Relaxed structures: CoPd

Hydrostatic pressure was applied to CoPd. The atoms and the lattice relaxed at each pressure.

CoPd (R-3m), at 3 GPa, spin-polarized, relaxed in PBEsol (VASP):
{"group": "R-3m", "cell": {"a": 2.626, "c": 12.623}, "sites": [["Co", "3b", 0, 0, 0.5], ["Pd", "3a", 0, 0, 0]]}

CoPd (R-3m), at 6 GPa, spin-polarized, relaxed in PBEsol (VASP):
{"group": "R-3m", "cell": {"a": 2.615, "c": 12.569}, "sites": [["Co", "3b", 0, 0, 0.5], ["Pd", "3a", 0, 0, 0]]}

CoPd (R-3m), at 9 GPa, spin-polarized, relaxed in PBEsol (VASP):
{"group": "R-3m", "cell": {"a": 2.604, "c": 12.518}, "sites": [["Co", "3b", 0, 0, 0.5], ["Pd", "3a", 0, 0, 0]]}

CoPd (R-3m), at 12 GPa, spin-polarized, relaxed in PBEsol (VASP):
{"group": "R-3m", "cell": {"a": 2.595, "c": 12.469}, "sites": [["Co", "3b", 0, 0, 0.5], ["Pd", "3a", 0, 0, 0]]}
